Relaxed structures: ScRu2P2

Films of ScRu2P2 with (100) faces were cut to different thicknesses. Each has the bulk's composition, and bare surfaces. Indices refer to the conventional cell of the ordered crystal (I4/mmm). The in-plane lattice was held at the bulk's, and all atoms relaxed.

ScRu2P2 (I4/mmm), relaxed in r2SCAN+SOC:
{"group": "I4/mmm", "cell": {"a": 3.989, "c": 9.222}, "sites": [["P", "4e", 0, 0, 0.3781], ["Ru", "4d", 0, 0.5, 0.25], ["Sc", "2a", 0, 0, 0]]}

The (100) surface of ScRu2P2 (I4/mmm), 4.0 Å film, relaxed in r2SCAN:
10
Lattice="9.2214 0 0 0 3.9892 0 0 0 14.9846" pbc="T T F"
P 1.264 1.995 6.353
P 7.957 1.995 6.353
Ru 2.31 0 6.549
Ru 6.911 0 6.549
Sc 4.611 1.995 7.184
Sc 0 0 7.801
Ru 2.301 1.995 8.435
Ru 6.921 1.995 8.435
P 3.347 0 8.632
P 5.875 0 8.632

The (100) surface of ScRu2P2 (I4/mmm), 4.0 Å film, relaxed in PBEsol:
10
Lattice="9.189 0 0 0 3.969 0 0 0 14.9846" pbc="T T F"
P 1.224 1.984 6.378
P 7.965 1.984 6.378
Ru 2.298 0 6.552
Ru 6.891 0 6.552
Sc 4.594 1.984 7.133
Sc 0 0 7.852
Ru 2.296 1.984 8.432
Ru 6.893 1.984 8.432
P 3.371 0 8.606
P 5.818 0 8.606

The (100) surface of ScRu2P2 (I4/mmm), 4.0 Å film, relaxed in r2SCAN+SOC:
10
Lattice="9.2218 0 0 0 3.9893 0 0 0 14.9846" pbc="T T F"
P 1.265 1.995 6.352
P 7.957 1.995 6.352
Ru 2.312 0 6.549
Ru 6.91 0 6.549
Sc 4.611 1.995 7.184
Sc 0 0 7.801
Ru 2.299 1.995 8.435
Ru 6.923 1.995 8.435
P 3.346 0 8.633
P 5.876 0 8.633

The (100) surface of ScRu2P2 (I4/mmm), 6.0 Å film, relaxed in r2SCAN:
15
Lattice="9.2214 0 0 0 3.9892 0 0 0 16.9691" pbc="T T F"
P 1.163 1.995 6.391
P 8.058 1.995 6.391
Ru 2.269 0 6.553
Ru 6.953 0 6.553
Sc 4.611 1.995 6.782
Sc 0 0 8.485
P 3.399 0 8.485
P 5.822 0 8.485
Ru 2.226 1.995 8.485
Ru 6.995 1.995 8.485
Sc 4.611 1.995 10.187
Ru 2.269 0 10.417
Ru 6.953 0 10.417
P 1.163 1.995 10.578
P 8.058 1.995 10.578

The (100) surface of ScRu2P2 (I4/mmm), 6.0 Å film, relaxed in PBEsol:
15
Lattice="9.189 0 0 0 3.969 0 0 0 16.9691" pbc="T T F"
P 1.154 1.984 6.396
P 8.035 1.984 6.396
Ru 2.263 0 6.558
Ru 6.926 0 6.558
Sc 4.594 1.984 6.813
Sc 0 0 8.485
P 3.399 0 8.485
P 5.79 0 8.485
Ru 2.208 1.984 8.485
Ru 6.981 1.984 8.485
Sc 4.594 1.984 10.156
Ru 2.263 0 10.411
Ru 6.926 0 10.411
P 1.154 1.984 10.573
P 8.035 1.984 10.573

The (100) surface of ScRu2P2 (I4/mmm), 6.0 Å film, relaxed in r2SCAN+SOC:
15
Lattice="9.2218 0 0 0 3.9893 0 0 0 16.9691" pbc="T T F"
P 1.163 1.995 6.39
P 8.058 1.995 6.39
Ru 2.268 0 6.552
Ru 6.953 0 6.552
Sc 4.611 1.995 6.783
Sc 0 0 8.485
P 3.399 0 8.485
P 5.823 0 8.485
Ru 2.225 1.995 8.485
Ru 6.997 1.995 8.485
Sc 4.611 1.995 10.186
Ru 2.268 0 10.417
Ru 6.953 0 10.417
P 1.163 1.995 10.579
P 8.058 1.995 10.579

The (100) surface of ScRu2P2 (I4/mmm), 7.9 Å film, relaxed in r2SCAN:
20
Lattice="9.2214 0 0 0 3.9892 0 0 0 18.9537" pbc="T T F"
P 1.162 1.995 6.396
P 8.059 1.995 6.396
Ru 2.248 0 6.543
Ru 6.973 0 6.543
Sc 4.611 1.995 6.801
Sc 0 0 8.382
P 3.445 0 8.446
P 5.777 0 8.446
Ru 2.274 1.995 8.485
Ru 6.948 1.995 8.485
Ru 2.337 0 10.469
Ru 6.884 0 10.469
P 1.166 1.995 10.507
P 8.055 1.995 10.507
Sc 4.611 1.995 10.571
Sc 0 0 12.153
Ru 2.363 1.995 12.41
Ru 6.859 1.995 12.41
P 3.449 0 12.558
P 5.773 0 12.558

The (100) surface of ScRu2P2 (I4/mmm), 7.9 Å film, relaxed in PBEsol:
20
Lattice="9.189 0 0 0 3.969 0 0 0 18.9537" pbc="T T F"
P 1.152 1.984 6.411
P 8.037 1.984 6.411
Ru 2.238 0 6.554
Ru 6.951 0 6.554
Sc 4.594 1.984 6.828
Sc 0 0 8.411
P 3.439 0 8.45
P 5.75 0 8.45
Ru 2.258 1.984 8.49
Ru 6.931 1.984 8.49
Ru 2.337 0 10.464
Ru 6.852 0 10.464
P 1.155 1.984 10.504
Sc 4.594 1.984 10.542
P 8.034 1.984 10.504
Sc 0 0 12.125
Ru 2.357 1.984 12.4
Ru 6.832 1.984 12.4
P 3.443 0 12.543
P 5.746 0 12.543

The (100) surface of ScRu2P2 (I4/mmm), 7.9 Å film, relaxed in r2SCAN+SOC:
20
Lattice="9.2218 0 0 0 3.9893 0 0 0 18.9537" pbc="T T F"
P 1.163 1.995 6.395
P 8.058 1.995 6.395
Ru 2.25 0 6.543
Ru 6.972 0 6.543
Sc 4.611 1.995 6.801
Sc 0 0 8.378
P 3.445 0 8.447
P 5.776 0 8.447
Ru 2.274 1.995 8.485
Ru 6.948 1.995 8.485
Ru 2.337 0 10.468
Ru 6.885 0 10.468
P 1.166 1.995 10.507
P 8.056 1.995 10.507
Sc 4.611 1.995 10.575
Sc 0 0 12.153
Ru 2.361 1.995 12.411
Ru 6.86 1.995 12.411
P 3.448 0 12.559
P 5.774 0 12.559
